Relaxed structures: Ti3InN

In Ti3InN, one In atom in 8 was replaced by Al, Fe or Bi. All runs used one cell of 40 atoms, in which the atoms and the lattice relaxed.

Al substituting for In in Ti3InN (Pm-3m), 1 in 8, relaxed in r2SCAN:
{"group": "Pm-3m", "cell": {"a": 8.347}, "sites": [["Al", "1a", 0, 0, 0], ["In", "1b", 0.5, 0.5, 0.5], ["In", "3c", 0, 0.5, 0.5], ["In", "3d", 0, 0, 0.5], ["N", "8g", 0.2523, 0.2523, 0.2523], ["Ti", "12i", 0, 0.2417, 0.2417], ["Ti", "12j", 0.2473, 0.2473, 0.5]]}

Al substituting for In in Ti3InN (Pm-3m), 1 in 8, relaxed in PBEsol:
{"group": "Pm-3m", "cell": {"a": 8.283}, "sites": [["Al", "1a", 0, 0, 0], ["In", "1b", 0.5, 0.5, 0.5], ["In", "3c", 0, 0.5, 0.5], ["In", "3d", 0, 0, 0.5], ["N", "8g", 0.2517, 0.2517, 0.2517], ["Ti", "12i", 0, 0.2428, 0.2428], ["Ti", "12j", 0.248, 0.248, 0.5]]}

Al substituting for In in Ti3InN (Pm-3m), 1 in 8, relaxed in r2SCAN+rVV10:
{"group": "Pm-3m", "cell": {"a": 8.325}, "sites": [["Al", "1a", 0, 0, 0], ["In", "1b", 0.5, 0.5, 0.5], ["In", "3c", 0, 0.5, 0.5], ["In", "3d", 0, 0, 0.5], ["N", "8g", 0.2523, 0.2523, 0.2523], ["Ti", "12i", 0, 0.2418, 0.2418], ["Ti", "12j", 0.2473, 0.2473, 0.5]]}

Fe substituting for In in Ti3InN (Pm-3m), 1 in 8, spin-polarized, relaxed in r2SCAN:
{"group": "P4/mmm", "cell": {"a": 8.291, "c": 8.436}, "sites": [["Fe", "1d", 0.5, 0.5, 0.5], ["In", "1a", 0, 0, 0], ["In", "1b", 0, 0, 0.5], ["In", "1c", 0.5, 0.5, 0], ["In", "2e", 0, 0.5, 0.5], ["In", "2f", 0, 0.5, 0], ["N", "8r", 0.25, 0.25, 0.2513], ["Ti", "4j", 0.2456, 0.2456, 0], ["Ti", "4k", 0.2661, 0.2661, 0.5], ["Ti", "8s", 0, 0.2513, 0.2565], ["Ti", "8t", 0.256, 0.5, 0.2502]]}

Fe substituting for In in Ti3InN (Pm-3m), 1 in 8, spin-polarized, relaxed in PBEsol (doubtful):
{"group": "P4/mmm", "cell": {"a": 8.236, "c": 8.329}, "sites": [["Fe", "1d", 0.5, 0.5, 0.5], ["In", "1a", 0, 0, 0], ["In", "1b", 0, 0, 0.5], ["In", "1c", 0.5, 0.5, 0], ["In", "2e", 0, 0.5, 0.5], ["In", "2f", 0, 0.5, 0], ["N", "8r", 0.2501, 0.2501, 0.2514], ["Ti", "4j", 0.2444, 0.2444, 0], ["Ti", "4k", 0.2694, 0.2694, 0.5], ["Ti", "8s", 0, 0.2512, 0.2591], ["Ti", "8t", 0.256, 0.5, 0.2485]]}

Fe substituting for In in Ti3InN (Pm-3m), 1 in 8, spin-polarized, relaxed in r2SCAN+rVV10:
{"group": "P4/mmm", "cell": {"a": 8.272, "c": 8.407}, "sites": [["Fe", "1d", 0.5, 0.5, 0.5], ["In", "1a", 0, 0, 0], ["In", "1b", 0, 0, 0.5], ["In", "1c", 0.5, 0.5, 0], ["In", "2e", 0, 0.5, 0.5], ["In", "2f", 0, 0.5, 0], ["N", "8r", 0.25, 0.25, 0.2513], ["Ti", "4j", 0.2454, 0.2454, 0], ["Ti", "4k", 0.2661, 0.2661, 0.5], ["Ti", "8s", 0, 0.2512, 0.2567], ["Ti", "8t", 0.2559, 0.5, 0.25]]}

Bi substituting for In in Ti3InN (Pm-3m), 1 in 8, spin-polarized, relaxed in r2SCAN:
{"group": "Pm-3m", "cell": {"a": 8.397}, "sites": [["Bi", "1a", 0, 0, 0], ["In", "1b", 0.5, 0.5, 0.5], ["In", "3c", 0, 0.5, 0.5], ["In", "3d", 0, 0, 0.5], ["N", "8g", 0.2516, 0.2516, 0.2516], ["Ti", "12i", 0, 0.2487, 0.2487], ["Ti", "12j", 0.2509, 0.2509, 0.5]]}

Bi substituting for In in Ti3InN (Pm-3m), 1 in 8, spin-polarized, relaxed in PBEsol (doubtful):
{"group": "Pm-3m", "cell": {"a": 8.311}, "sites": [["Bi", "1a", 0, 0, 0], ["In", "1b", 0.5, 0.5, 0.5], ["In", "3c", 0, 0.5, 0.5], ["In", "3d", 0, 0, 0.5], ["N", "8g", 0.2512, 0.2512, 0.2512], ["Ti", "12i", 0, 0.2502, 0.2502], ["Ti", "12j", 0.2494, 0.2494, 0.5]]}

Bi substituting for In in Ti3InN (Pm-3m), 1 in 8, spin-polarized, relaxed in r2SCAN+rVV10:
{"group": "Pm-3m", "cell": {"a": 8.371}, "sites": [["Bi", "1a", 0, 0, 0], ["In", "1b", 0.5, 0.5, 0.5], ["In", "3c", 0, 0.5, 0.5], ["In", "3d", 0, 0, 0.5], ["N", "8g", 0.2516, 0.2516, 0.2516], ["Ti", "12i", 0, 0.2487, 0.2487], ["Ti", "12j", 0.2505, 0.2505, 0.5]]}
